GdRu4In2Sn4 (I-42m)

The starting structure is that of YRu4Sn6 (I-42m), with Y replaced by Gd, and the Sn on one of its sites replaced by In.

Method
VASP relaxed the atoms and the lattice in PBE+U, with PBE PAW potentials (Ru_pv, In_d, Sn_d, Gd), a 520 eV cutoff, Gaussian smearing of 0.1 eV, U = 6 eV on Gd f and 4×4×3 k-points along the computed cell's own vectors. The spins are collinear and spin–orbit coupling is left out, so no moment has an orbital part. An atom's moment is the part within a sphere round it, so the atoms' moments needn't add up to the cell's. In a test, a search of spin orders like the one below ended with antiparallel spins for three in four known antiferromagnets, and with parallel ones for seven in eight ferromagnets.

Computing times, on virtual CPUs of a shared server
Method | k-points | Work | Runs | Total CPU time
PBE+U (VASP) | 4×4×3 | 1 cell of 22 atoms, relaxed | 9 | 20 h
A total includes any relaxation, mostly from another method's geometry, and further runs for band edges, spin states, other properties or references, whose cells and meshes can differ.

The PBE+U formation energy is against the pure elements, each relaxed by the same method, and has no fitted corrections. In a test on known compounds, such values lay typically 0.05 eV per atom from measured enthalpies, and over 0.18 in one case of ten. It doesn't show whether the crystal is stable against other compounds.

Structure
The crystal is tetragonal (I-42m). Its 22-atom cell in POSCAR format:
GdRu4In2Sn4
1.0
0 7.0289 0
-7.0289 0 0
0 0 9.6938
Ru In Sn Gd
8 4 8 2
Direct
0.8348 0.8348 0.4208
0.3348 0.6652 0.0792
0.1652 0.1652 0.4208
0.1652 0.8348 0.5792
0.3348 0.3348 0.9208
0.8348 0.1652 0.5792
0.6652 0.6652 0.9208
0.6652 0.3348 0.0792
0 0.5 0
0.5 0 0
0.5 0 0.5
0 0.5 0.5
0.1808 0.1808 0.7054
0.8192 0.8192 0.7054
0.3192 0.6808 0.7946
0.1808 0.8192 0.2947
0.6808 0.6808 0.2054
0.3192 0.3192 0.2054
0.8192 0.1808 0.2947
0.6808 0.3192 0.7946
0 0 0
0.5 0.5 0.5

Spin moments in μB, in the same order of atoms:
PBE+U: 0.05 −0.05 0.05 0.05 −0.05 0.05 −0.05 −0.05 0.00 0.00 0.00 0.00 0.00 0.00 0.00 0.00 0.00 0.00 0.00 0.00 6.93 −6.93

Results
Property | Method and value
Net spin moment of the 22-atom cell | PBE+U gives 0.00 μB
Formation energy | PBE+U gives −0.161 eV/atom
Volume | PBE+U gives 21.77 Å³ per atom

In PBE+U the state given has antiparallel spins that cancel, and no gap or one of under 0.1 eV. Its spins started with sizes of 7 μB on Gd. The cell was doubled to hold this order. The crystal was first relaxed from a start with parallel spins, and two other patterns of signs were then tried at that geometry. The lower lay 3 meV per atom of Gd below the first state, so it was relaxed in its turn and is the one given. The first had parallel spins, with a net moment of 14.26 μB for this cell. So small a difference leaves the true order open. The relaxation kept the symmetry of the atoms and their starting spins. Any distortions of under 0.02 Å were then averaged out.